Relaxed structures: Cu3NbSe2S2

In Cu3NbSe2S2, every Se atom was replaced by O or Te. Each began in the structure of Cu3NbSe2S2, and the atoms and the lattice relaxed within its symmetry.

Cu3NbS2O2 (Cmm2), unstable to distortion according to a learned potential, relaxed in PBEsol (VASP):
{"group": "Cmm2", "cell": {"a": 7.196, "b": 7.737, "c": 5.273}, "sites": [["Cu", "2a", 0, 0, 0.5259], ["Cu", "4c", 0.25, 0.25, 0.9899], ["Nb", "2a", 0, 0, 0.0265], ["O", "4e", 0, 0.1998, 0.2224], ["S", "4d", 0.2366, 0.5, 0.7615]]}

Cu3NbTe2S2 (Cmm2), held on the lattice of Cu3NbSe2S2, relaxed in r2SCAN (VASP):
{"group": "Cmm2", "cell": {"a": 7.763, "b": 8.012, "c": 5.571}, "sites": [["Cu", "2a", 0, 0, 0.4909], ["Cu", "4c", 0.25, 0.25, 0.0249], ["Nb", "2a", 0, 0, 0.0023], ["S", "4e", 0, 0.2339, 0.246], ["Te", "4d", 0.222, 0.5, 0.7325]]}

Cu3NbTe2S2 (Cmm2), held on the lattice of Cu3NbSe2S2, relaxed in PBEsol (VASP):
{"group": "Cmm2", "cell": {"a": 7.662, "b": 7.925, "c": 5.507}, "sites": [["Cu", "2a", 0, 0, 0.4904], ["Cu", "4c", 0.25, 0.25, 0.0252], ["Nb", "2a", 0, 0, 0.0019], ["S", "4e", 0, 0.2361, 0.249], ["Te", "4d", 0.2185, 0.5, 0.7296]]}
